Crystal record: CuSnO2 (Pm)

This crystal was modelled from MgSnO2 (Pm; itself made from SnO by substitution) by replacing Mg by Cu.

PBE+D3(BJ): plane-wave DFT (VASP), gave the structure

Computing times, on virtual CPUs of a shared server
Method | k-points | One run
PBE+D3(BJ) (VASP) | 7×9×3 | 4.6 min on 2 CPUs
r2SCAN+D3(BJ) (VASP) | 7×9×3 | 6.6 min on 8 CPUs
One run is the wall time to compute the 12-atom cell from scratch, at fixed geometry with those k-points, plus any analysis of its bands, orbitals and charges, which differs between methods.

The density of states is a broadened average over interpolated bands, and can be 20% or more from the value at the Fermi level itself.

data_CuSnO2
_symmetry_space_group_name_H-M 'Pm'
_symmetry_Int_Tables_number 6
_cell_length_a 4.544
_cell_length_b 3.294
_cell_length_c 10.625
_cell_angle_alpha 90
_cell_angle_beta 96.92
_cell_angle_gamma 90
loop_
_atom_site_label
_atom_site_fract_x
_atom_site_fract_y
_atom_site_fract_z
O1 0.0329 0.5 0.796
O2 0.0552 0 0.0052
O3 0.4263 0.5 0.4904
O4 0.4548 0 0.6997
O5 0.7558 0.5 0.1485
O6 0.7678 0 0.3576
Cu1 0.3083 0 0.8642
Cu2 0.4881 0.5 0.2987
Cu3 0.1808 0.5 0.6323
Sn1 0.7239 0 0.5535
Sn2 0.7569 0.5 0.9386
Sn3 0.0493 0 0.2153

Property | PBE+D3(BJ)
Formation energy (eV/atom) | −0.889
Volume per atom (Å³) | 13.16
Density of states within 0.4 eV of E_F (states/eV per atom) | 0.35

It has no band gap in PBE+D3(BJ), and the states at the Fermi level are mainly Cu d and O p.